Crystal record: Zr5VN6 (P-3m1)

This crystal was built from Zr5TiN6 (P-3m1; itself made from ZrN by substitution) by replacing Ti by V.

How was it computed?
r2SCAN: meta-GGA DFT (our DFT code), gave the structure
HSE06: hybrid DFT (our DFT code), at the r2SCAN geometry
PBEsol: plane-wave DFT (our DFT code), relaxed for itself

Computing times, on virtual CPUs of a shared AMD EPYC server
Method | k-points | One run
r2SCAN (our DFT code) | 11×11×2 | 43 s on 1 CPU
r2SCAN (GPAW) | 11×11×2 | not given
PBEsol (our DFT code) | 11×11×2 | 18 s on 1 CPU
rMS-RPBEl (VASP) | 11×11×2 | not given
r2SCAN+rVV10 (our DFT code) | 11×11×2 | 21 s on 1 CPU
HSE06 (our DFT code) | 10×10×2 | 36 s on 4 CPUs
HISS (our DFT code) | 10×10×2 | 50 s on 4 CPUs
One run is the wall time to compute the 12-atom cell from scratch, at fixed geometry with those k-points, plus any analysis of its bands, orbitals and charges, which differs between methods.

The properties listed below are for a state without spin. A further run found that under PBEsol a magnetic state lies lower, so the missing moment comes from the set-up and isn't that functional's prediction. Bulk Zr5VN6 was computed without spin, since parallel spins gain little or nothing in it. At its relaxed geometry under PBEsol, an antiparallel start keeps its moments and ends about 15 meV per magnetic atom lower, so the moment, gap and stability given are not the ground state's. HSE06 tends to make a metal's bands too wide and its moments too large, so a GGA is often nearer to measurement. The density of states is a broadened average over interpolated bands, and can be 20% or more from the value at the Fermi level itself.

Where are the atoms?
The crystal is trigonal (P-3m1). Its primitive cell in extended XYZ format, in Å:
12
Lattice="3.204 0 0 -1.602 2.7747 0 0 0 15.5178" pbc="T T T"
N 0 0 3.725
N 1.602 0.925 1.13
N 0 1.85 14.388
N 0 0 11.793
N 1.602 0.925 9.092
N 0 1.85 6.426
V 0 0 0
Zr 0 1.85 2.385
Zr 1.602 0.925 13.133
Zr 0 1.85 10.428
Zr 0 0 7.759
Zr 1.602 0.925 5.089

What is known of its stability?
At 0 K, PBEsol finds an imaginary vibration in a supercell of 600 atoms, which may only come from too few k-points.

What does the calculation predict?
Property | Method and value
Formation energy (eV/atom) | r2SCAN gives −1.773, PBEsol gives −1.766
Volume per atom (Å³) | r2SCAN gives 11.50, PBEsol gives 11.23
Bulk modulus (GPa) | PBEsol gives 274
Density of states within 0.4 eV of E_F (states/eV per atom) | r2SCAN gives 0.46, HSE06 gives 0.34, PBEsol gives 0.47

It has no band gap in r2SCAN, and the states at the Fermi level are mainly Zr d and V d. It has none in HSE06 or HISS either. Local-orbital LDA in the program SIESTA disagrees on the formation energy, giving −2.270 eV/atom. PBEsol+DMFT in the program w2dynamics has no result, as its moments came out too far above those with which the cell was relaxed.